Computed properties of MgAgPtZn (F-43m)

This crystal was modelled from MgIrPtZn (F-43m) by replacing Ir by Ag.

We optimised the atoms and lattice with plane-wave r2SCAN in our DFT code, keeping the symmetry. For comparison we relaxed it with PBEsol (our DFT code).

Computing times, on virtual CPUs of a shared AMD EPYC server
Method | k-points | One run
r2SCAN (our DFT code) | 10×10×10 | 36 s on 1 CPU
PBEsol (our DFT code) | 10×10×10 | 24 s on 1 CPU
rMS-RPBEl (VASP) | 10×10×10 | not given
SCAN (VASP) | 10×10×10 | not given
HSE06 (our DFT code) | 8×8×8 | 38 s on 4 CPUs
N12-SX (VASP) | 8×8×8 | not given
One run is the wall time to compute the 4-atom cell from scratch, at fixed geometry with those k-points, plus any analysis of its bands, orbitals and charges, which differs between methods. N12-SX (VASP) takes its exact exchange from every second k-point along each axis.

The plasma energy is the unscreened one, from the bands' slopes on the Fermi surface, which was sampled on a fine grid of its own, and not on the k-mesh. It is not the plasmon's energy, which is shifted by transitions between bands. Among metals that have been measured, Drude fits to optical data mostly come within 10% of such values for simple and noble metals. They are up to about 40% lower for transition metals and their compounds, and lower still for strongly correlated ones. Spin-orbit coupling can matter with Pt: in tests on metals with 5d elements, it lowered the plasma energy by 5% typically and 17% at most. The resistivity is only the part that phonons cause in a perfect, ordered crystal, by the Boltzmann equation with harmonic phonons and no thermal expansion. In tests, half of 74 compounds measured 1.1 to 2 times r2SCAN's value, or 1.2 to 2.1 times PBEsol's, in part from their defects. A quarter measured more, carbides often several times as much, and a few about a third less than was computed. Spin-orbit coupling is left out, and can matter with Pt: in tests with Ta, W, Re, Ir and Pt, leaving it out put the resistivity 4 to 36% low.

The crystal is cubic (F-43m). Its primitive cell in POSCAR format:
MgAgPtZn
1.0
0 3.1449 3.1449
3.1449 0 3.1449
3.1449 3.1449 0
Mg Zn Ag Pt
1 1 1 1
Direct
0 0 0
0.5 0.5 0.5
0.75 0.75 0.75
0.25 0.25 0.25

At 0 K, r2SCAN finds no imaginary vibration in a supercell of 256 atoms.

Property | Method and value
Formation energy (eV/atom) | r2SCAN gives −0.466, PBEsol gives −0.438
Volume per atom (Å³) | r2SCAN gives 15.55, PBEsol gives 15.32
Resistivity from phonons at 300 K (mean over directions), in μΩ cm | r2SCAN gives 6.50, PBEsol gives 6.71
Drude plasma energy (mean over directions), in eV | r2SCAN gives 8.08, PBEsol gives 7.94

It has no band gap in r2SCAN. It has none in HSE06 or N12-SX either.